Computed properties of TaNbBi2P2 (Pm)

TaNbBi2P2 was built from NbAsP (Cm; itself made from NbAs2 by substitution) by making a 1 + 1 superlattice of Nb and Ta (010) planes (on the ordered crystal's own axes), then replacing As by Bi.

Method
The geometry is from PBEsol (our DFT code, 420 eV cutoff) under symmetry constraints. Values from the machine-learned potential SevenNet-l3i5 follow a separate relaxation.

Computing times, on virtual CPUs of a shared AMD EPYC server
Method | k-points | One run
PBEsol (our DFT code) | 9×4×4 | 92 s on 1 CPU
mBEEF (VASP) | 9×4×4 | not given
HSE06 (VASP) | 5×3×2 | not given
SevenNet-l3i5 | n/a | under 1 s on 1 CPU
One run is the wall time to compute the 12-atom cell from scratch, at fixed geometry with those k-points, plus any analysis of its bands, orbitals and charges, which differs between methods.

The cell's proportions changed by 28% as it relaxed. The formation energy's elemental references include orthorhombic P. The density of states is a broadened average over interpolated bands, and can be 20% or more from the value at the Fermi level itself.

Structure
The crystal is monoclinic (Pm). Its primitive cell in extended XYZ format, in Å:
12
Lattice="0 0 -3.375 2.4543 -8.5834 0 -8.277 -0.3744 0" pbc="T T T"
P 0.168 -6.011 0
P -5.219 -1.884 -1.688
P -2.965 -5.545 0
P -0.084 -1.112 -1.688
Bi -6.785 -3.818 0
Bi -1.421 -7.905 -1.688
Bi -2.409 -2.523 0
Bi -5.274 -7.006 -1.688
Ta 1.128 -8.304 0
Ta -6.627 -0.689 0
Nb -4.236 -4.18 -1.688
Nb -1.213 -4.77 -1.688

Properties
Formation energy (eV/atom): PBEsol gives −0.203, SevenNet-l3i5 gives −0.181
Volume per atom (Å³): PBEsol gives 20.24, SevenNet-l3i5 gives 21.11
Bulk modulus (GPa): PBEsol gives 89
Density of states within 0.4 eV of E_F (states/eV per atom): PBEsol gives 0.49

It has no band gap in PBEsol. r2SCAN in our DFT code has no result, as its relaxation didn't settle in 14 steps. The hybrid HISS in our DFT code has no result, as its relaxation didn't settle in 14 steps.

Stability
At 0 K, PBEsol finds no imaginary vibration at the zone centre, though SevenNet-l3i5 finds it unstable against strain.